Relaxed structures from a DFT study of Si on O's site in GeO2 (P3121)

They can include metastable forms and reference structures, such as a clean host or a free molecule. Learned potentials proposed many of the starting structures, and made any amorphous part.

A periodic cell (24 Ge, 47 O and 1 Si atoms, charge -1, net moment 1 μB), relaxed in DD-RSH-CAM:
72
Lattice="-4.9875 -8.6387 0 -9.9751 0 0 0 0 -11.3487" pbc="T T T"
Ge -1.23 -1.913 -11.289
O -3.803 -4.599 -10.995
Ge -8.615 -6.371 -10.892
O -6.763 -0.408 -10.831
O -9.43 -4.851 -10.679
O -1.994 -0.489 -10.713
O -13.672 -7.269 -10.21
Si -6.348 -6.31 -10.215
O -6.04 -2.974 -10.057
O -11.27 -2.954 -9.928
O -9.159 -7.645 -9.799
Ge -5.09 -4.408 -9.772
Ge -12.744 -8.544 -9.527
Ge -10.339 -4.27 -9.369
Ge -2.995 -0.186 -9.309
O -8.772 -1.177 -8.959
O -3.88 -1.597 -8.93
O -11.342 -5.497 -8.744
O -4.358 -4.117 -8.197
O -11.813 -8.128 -8.146
O -9.277 -3.777 -8.112
O -7.092 -8.467 -7.881
Ge -6.406 -6.816 -7.737
Ge -3.779 -2.628 -7.563
Ge -8.72 -2.241 -7.606
Ge -11.226 -6.658 -7.491
O -4.755 -7.045 -7.075
O -2.169 -2.766 -6.959
O -7.137 -2.483 -7.012
O -9.661 -6.902 -6.847
O -9.662 -1.683 -6.291
O -7.078 -6.162 -6.214
O -12.203 -6.119 -6.203
O -4.616 -1.924 -6.228
Ge -3.872 -6.368 -5.781
Ge -6.231 -1.954 -5.66
Ge -1.273 -1.982 -5.719
Ge -8.653 -6.267 -5.601
O -4.388 -4.809 -5.241
O -1.831 -0.465 -5.164
O -9.219 -4.723 -5.096
O -6.755 -0.425 -5.104
O -13.762 -7.354 -4.355
O -11.222 -3.004 -4.325
O -6.323 -3.046 -4.326
O -8.64 -7.263 -4.186
Ge -5.235 -4.281 -3.85
Ge -10.16 -4.221 -3.75
Ge -7.604 -8.557 -3.749
Ge -12.597 -8.462 -3.72
O -6.096 -5.605 -3.174
O -3.637 -1.164 -3.188
O -11.012 -5.546 -3.1
O -8.641 -1.036 -3.073
O -4.2 -3.769 -2.575
O -6.437 -8.203 -2.515
O -11.39 -8.102 -2.541
O -9.199 -3.666 -2.45
Ge -5.549 -6.805 -2.076
Ge -3.606 -2.305 -1.918
O -13.813 -6.853 -1.79
Ge -10.764 -6.663 -1.807
Ge -8.643 -2.188 -1.812
O -2.022 -2.568 -1.321
O -7.056 -2.527 -1.274
O -9.164 -6.833 -1.166
O -4.524 -1.644 -0.635
O -9.596 -1.622 -0.487
O -5.775 -6.347 -0.43
O -11.675 -6.155 -0.445
Ge -13.38 -6.193 -0.207
Ge -6.092 -1.885 -0.006

A periodic cell (24 Ge, 47 O and 1 Si atoms, charge -2), relaxed in DD-RSH-CAM:
72
Lattice="-4.9875 -8.6387 0 -9.9751 0 0 0 0 -11.3487" pbc="T T T"
Ge -1.176 -1.976 -11.309
Ge -3.906 -6.103 -11.191
Ge -8.453 -6.324 -11.148
O -6.793 -0.267 -10.934
O -9.306 -4.83 -10.799
O -3.983 -4.357 -10.835
O -1.817 -0.499 -10.732
O -8.949 -7.615 -9.974
O -6.096 -2.644 -9.971
Si -6.266 -6.107 -9.934
O -11.15 -2.999 -9.935
O -13.5 -7.147 -9.81
Ge -5.24 -4.115 -9.608
Ge -12.599 -8.531 -9.472
Ge -10.177 -4.319 -9.441
Ge -2.837 -0.117 -9.371
O -3.714 -1.515 -8.923
O -8.635 -1.179 -8.934
O -11.188 -5.52 -8.77
O -9.116 -3.816 -8.175
O -11.562 -8.227 -8.128
O -4.43 -3.918 -8.055
O -6.911 -8.423 -7.938
Ge -6.135 -6.839 -7.713
Ge -8.577 -2.29 -7.628
Ge -11.071 -6.696 -7.537
Ge -3.669 -2.488 -7.52
O -9.475 -6.901 -6.974
O -6.997 -2.488 -7.006
O -4.584 -7.12 -6.927
O -2.072 -2.77 -6.945
O -6.962 -6.101 -6.33
O -9.526 -1.793 -6.287
O -12.022 -6.175 -6.211
O -4.496 -1.735 -6.202
Ge -3.674 -6.363 -5.701
Ge -8.515 -6.327 -5.673
Ge -11.101 -2.085 -5.688
Ge -6.108 -1.927 -5.656
O -4.153 -4.78 -5.208
O -1.674 -0.569 -5.127
O -9.161 -4.863 -5.048
O -6.696 -0.442 -5.041
O -8.614 -7.436 -4.362
O -6.19 -3.07 -4.376
O -13.653 -7.323 -4.271
O -11.135 -3.142 -4.333
Ge -5.159 -4.349 -3.882
Ge -2.642 -0.078 -3.803
Ge -12.645 -8.578 -3.695
Ge -10.146 -4.406 -3.711
O -6.085 -5.724 -3.491
O -3.629 -1.38 -3.298
O -8.687 -1.224 -3.203
O -11.121 -5.642 -3.07
O -6.65 -8.233 -2.484
O -4.276 -3.874 -2.483
O -11.68 -8.159 -2.356
O -9.175 -3.812 -2.433
Ge -6.135 -6.646 -2.025
Ge -3.624 -2.397 -1.907
Ge -8.629 -2.304 -1.866
Ge -11.146 -6.658 -1.638
O -4.574 -6.776 -1.344
O -2.034 -2.612 -1.311
O -7.019 -2.495 -1.318
O -9.582 -6.95 -1.053
O -7.301 -5.844 -1.096
O -4.519 -1.59 -0.696
O -12.216 -6.019 -0.488
O -9.557 -1.714 -0.547
Ge -6.099 -1.75 -0.071

A periodic cell (24 Ge, 47 O and 1 Si atoms, charge -2), relaxed in DD-RSH-CAM:
72
Lattice="-4.9875 -8.6387 0 -9.9751 0 0 0 0 -11.3487" pbc="T T T"
Ge -8.711 -6.313 -11.335
O -6.865 -0.164 -10.989
O -9.502 -4.844 -10.892
O -1.717 -0.405 -10.931
O -4.853 -5.031 -10.817
O -13.876 -7.361 -10.002
O -8.701 -7.403 -10.004
O -11.319 -2.997 -10.039
Ge -6.346 -5.13 -9.731
O -5.801 -2.135 -9.749
Ge -12.752 -8.548 -9.533
Ge -7.513 -8.534 -9.487
Ge -10.372 -4.317 -9.512
O -8.69 -1.277 -9.043
O -11.379 -5.53 -8.848
O -3.394 -1.19 -8.831
Si -5.734 -3.224 -8.56
O -9.276 -3.877 -8.269
O -6.449 -8.151 -8.211
O -11.785 -8.124 -8.177
Ge -5.911 -6.527 -7.777
Ge -8.537 -2.417 -7.772
O -4.371 -3.193 -7.702
Ge -11.184 -6.643 -7.543
O -6.882 -2.749 -7.498
Ge -3.281 -1.904 -7.274
O -9.537 -6.829 -7.133
O -1.732 -2.627 -6.961
O -4.429 -6.926 -6.936
O -6.971 -6.079 -6.425
O -9.151 -1.923 -6.254
O -11.977 -6.108 -6.117
O -3.543 -0.828 -5.976
Ge -8.527 -6.377 -5.809
Ge -13.602 -6.325 -5.562
Ge -10.748 -2.076 -5.634
Ge -5.72 -2.082 -5.278
O -9.131 -4.917 -5.116
O -1.201 -0.568 -4.974
O -4.212 -4.836 -4.941
O -6.65 -0.604 -4.928
O -8.572 -7.432 -4.463
O -13.677 -7.449 -4.265
O -10.961 -3.161 -4.318
Ge -2.783 -0.321 -4.278
O -6.341 -3.184 -3.949
Ge -10.051 -4.488 -3.739
Ge -7.72 -0.107 -3.714
Ge -5.289 -4.493 -3.619
O -3.742 -1.614 -3.541
O -6.166 -5.929 -3.357
O -11.161 -5.661 -3.164
O -8.682 -1.415 -3.152
O -7.06 -8.502 -2.641
O -9.075 -4.021 -2.393
O -11.846 -8.222 -2.327
O -4.313 -3.991 -2.277
Ge -6.367 -7.063 -2.078
Ge -3.69 -2.404 -2.011
Ge -11.327 -6.686 -1.782
Ge -8.564 -2.485 -1.818
O -2.12 -2.638 -1.363
O -4.816 -7.264 -1.33
O -9.807 -7.015 -1.113
O -7.042 -2.634 -1.026
O -7.286 -6.195 -0.909
O -4.558 -1.517 -0.811
O -12.419 -5.982 -0.659
O -9.571 -1.872 -0.572
Ge -4.024 -6.376 -0.077
Ge -1.22 -1.97 -0.069
Ge -6.061 -1.643 -0.015

A periodic cell (24 Ge and 48 O atoms), relaxed in DD-RSH-CAM:
72
Lattice="-4.9875 -8.6387 0 -9.9751 0 0 0 0 -11.3487" pbc="T T T"
Ge -13.569 -6.287 -11.328
Ge -8.583 -6.301 -11.323
Ge -11.072 -1.984 -11.337
Ge -6.089 -1.98 -11.325
O -4.193 -4.781 -10.771
O -6.691 -0.473 -10.774
O -1.7 -0.478 -10.784
O -9.185 -4.804 -10.749
O -13.66 -7.369 -9.995
O -8.668 -7.389 -9.995
O -11.172 -3.063 -10.004
O -6.189 -3.065 -9.997
Ge -10.179 -4.335 -9.429
Ge -5.181 -4.333 -9.435
Ge -7.675 -0.011 -9.444
Ge -2.674 -0.023 -9.445
O -11.188 -5.607 -8.881
O -6.173 -5.624 -8.893
O -8.671 -1.299 -8.91
O -3.669 -1.307 -8.896
O -11.706 -8.187 -8.092
O -6.69 -8.2 -8.106
O -9.234 -3.853 -8.077
O -4.231 -3.866 -8.083
Ge -6.09 -6.696 -7.554
Ge -11.099 -6.682 -7.54
Ge -3.615 -2.36 -7.539
Ge -8.615 -2.346 -7.548
O -9.49 -6.905 -6.996
O -4.495 -6.921 -6.977
O -7.016 -2.585 -6.981
O -2.023 -2.609 -6.963
O -11.98 -6.07 -6.196
O -6.993 -6.073 -6.227
O -9.508 -1.694 -6.232
O -4.519 -1.724 -6.225
Ge -8.596 -6.289 -5.663
Ge -6.117 -1.959 -5.657
Ge -13.589 -6.283 -5.649
Ge -11.101 -1.963 -5.648
O -9.196 -4.779 -5.114
O -4.223 -4.775 -5.11
O -1.746 -0.463 -5.104
O -6.713 -0.449 -5.106
O -13.674 -7.348 -4.301
O -8.681 -7.348 -4.312
O -11.146 -3.028 -4.301
O -6.187 -3.028 -4.312
Ge -12.667 -8.626 -3.762
Ge -7.685 -8.626 -3.755
Ge -10.155 -4.317 -3.764
Ge -5.187 -4.305 -3.764
O -11.156 -5.593 -3.212
O -6.184 -5.582 -3.206
O -8.67 -1.276 -3.215
O -3.695 -1.262 -3.192
O -11.696 -8.168 -2.422
O -6.697 -8.164 -2.428
O -9.171 -3.862 -2.431
O -4.203 -3.848 -2.431
Ge -11.073 -6.669 -1.872
Ge -6.092 -6.661 -1.871
Ge -8.573 -2.353 -1.88
Ge -3.598 -2.348 -1.866
O -9.465 -6.898 -1.324
O -4.484 -6.887 -1.323
O -6.966 -2.576 -1.33
O -1.986 -2.584 -1.331
O -11.956 -6.071 -0.522
O -6.975 -6.065 -0.52
O -9.463 -1.76 -0.535
O -4.478 -1.755 -0.514

A periodic cell (24 Ge, 47 O and 1 Si atoms, charge +2), relaxed in DD-RSH-CAM:
72
Lattice="-4.9875 -8.6387 0 -9.9751 0 0 0 0 -11.3487" pbc="T T T"
Ge -3.675 -6.299 -11.315
Ge -1.179 -1.848 -11.199
O -9.281 -4.83 -10.802
O -4.125 -4.736 -10.828
O -6.814 -0.456 -10.786
O -1.713 -0.398 -10.417
O -6.275 -3.094 -10.127
O -8.857 -7.393 -10.003
O -11.23 -3.043 -9.974
O -13.777 -7.346 -9.71
Ge -5.197 -4.279 -9.558
Ge -10.24 -4.338 -9.469
Ge -7.585 -0.068 -9.336
Ge -2.955 0 -9.26
O -5.801 -5.841 -9.051
O -3.958 -1.364 -8.954
O -11.29 -5.554 -8.848
O -8.704 -1.217 -8.771
Si -4.837 -6.92 -8.374
O -11.597 -8.157 -8.062
O -9.223 -3.894 -8.145
O -4.364 -3.884 -8.121
Ge -3.764 -2.389 -7.582
Ge -11.073 -6.606 -7.513
Ge -8.614 -2.426 -7.535
Ge -6.716 -7.873 -7.229
O -3.825 -6.559 -7.235
O -9.433 -6.815 -7.076
O -2.101 -2.547 -7.148
O -7.016 -2.647 -6.986
O -9.572 -1.787 -6.254
O -7.04 -6.482 -6.235
O -4.548 -1.742 -6.205
O -11.682 -6.008 -6.001
Ge -1.202 -2.082 -5.769
Ge -8.664 -6.261 -5.642
Ge -13.347 -6.147 -5.6
Ge -6.149 -2.008 -5.636
O -1.836 -0.421 -5.479
O -4.13 -4.713 -5.093
O -6.823 -0.522 -5.136
O -9.164 -4.752 -5.017
O -13.719 -7.359 -4.453
O -8.819 -7.409 -4.367
O -11.29 -3.071 -4.395
O -6.185 -3.078 -4.303
Ge -7.712 -8.618 -3.915
Ge -7.789 -0.018 -3.812
Ge -10.26 -4.31 -3.743
Ge -5.129 -4.3 -3.741
O -3.593 -1.339 -3.369
O -11.29 -5.563 -3.167
O -6.105 -5.597 -3.198
O -8.864 -1.215 -3.226
O -6.653 -8.183 -2.645
O -11.797 -8.19 -2.482
O -9.405 -3.761 -2.371
O -4.175 -3.815 -2.397
Ge -11.168 -6.718 -1.889
Ge -6.147 -6.713 -1.903
Ge -8.775 -2.254 -1.853
Ge -3.623 -2.266 -1.906
O -9.551 -6.93 -1.38
O -7.143 -2.515 -1.387
O -4.603 -7.033 -1.183
O -2.062 -2.355 -1.232
O -4.626 -1.63 -0.656
O -7.08 -6.171 -0.568
O -9.563 -1.616 -0.459
O -12.025 -6.278 -0.439
Ge -6.205 -1.947 -0.085
Ge -8.695 -6.341 -0.012
